Relaxed structures: CaMgSn

In CaMgSn, every Sn atom was replaced by Si or In. Each began in the structure of CaMgSn, and the atoms and the lattice relaxed within its symmetry.

CaMgSn (P4/nmm), relaxed in LDA (GPAW):
{"group": "P4/nmm", "origin": 2, "cell": {"a": 4.512, "c": 7.581}, "sites": [["Ca", "2c", 0.25, 0.25, 0.6604], ["Mg", "2a", 0.25, 0.75, 0], ["Sn", "2c", 0.25, 0.25, 0.2422]]}

CaMgSn (P4/nmm), relaxed in SCAN (VASP):
{"group": "P4/nmm", "origin": 2, "cell": {"a": 4.604, "c": 7.704}, "sites": [["Ca", "2c", 0.25, 0.25, 0.6604], ["Mg", "2a", 0.25, 0.75, 0], ["Sn", "2c", 0.25, 0.25, 0.2392]]}

CaMgSi (P4/nmm), relaxed in r2SCAN (VASP):
{"group": "P4/nmm", "origin": 2, "cell": {"a": 4.381, "c": 7.281}, "sites": [["Ca", "2c", 0.25, 0.25, 0.6548], ["Mg", "2a", 0.25, 0.75, 0], ["Si", "2c", 0.25, 0.25, 0.2301]]}

CaMgSi (P4/nmm), relaxed in LDA (GPAW):
{"group": "P4/nmm", "origin": 2, "cell": {"a": 4.29, "c": 7.185}, "sites": [["Ca", "2c", 0.25, 0.25, 0.6545], ["Mg", "2a", 0.25, 0.75, 0], ["Si", "2c", 0.25, 0.25, 0.234]]}

CaMgSi (P4/nmm), relaxed in SCAN (VASP):
{"group": "P4/nmm", "origin": 2, "cell": {"a": 4.372, "c": 7.264}, "sites": [["Ca", "2c", 0.25, 0.25, 0.6544], ["Mg", "2a", 0.25, 0.75, 0], ["Si", "2c", 0.25, 0.25, 0.2299]]}

CaMgIn (P4/nmm), relaxed in PBEsol (VASP):
{"group": "P4/nmm", "origin": 2, "cell": {"a": 4.447, "c": 8.24}, "sites": [["Ca", "2c", 0.25, 0.25, 0.6509], ["In", "2c", 0.25, 0.25, 0.2462], ["Mg", "2a", 0.25, 0.75, 0]]}

CaMgIn (P4/nmm), relaxed in LDA (GPAW):
{"group": "P4/nmm", "origin": 2, "cell": {"a": 4.394, "c": 8.057}, "sites": [["Ca", "2c", 0.25, 0.25, 0.6516], ["In", "2c", 0.25, 0.25, 0.2454], ["Mg", "2a", 0.25, 0.75, 0]]}

CaMgIn (P4/nmm), relaxed in SCAN (VASP):
{"group": "P4/nmm", "origin": 2, "cell": {"a": 4.464, "c": 8.285}, "sites": [["Ca", "2c", 0.25, 0.25, 0.6517], ["In", "2c", 0.25, 0.25, 0.2444], ["Mg", "2a", 0.25, 0.75, 0]]}
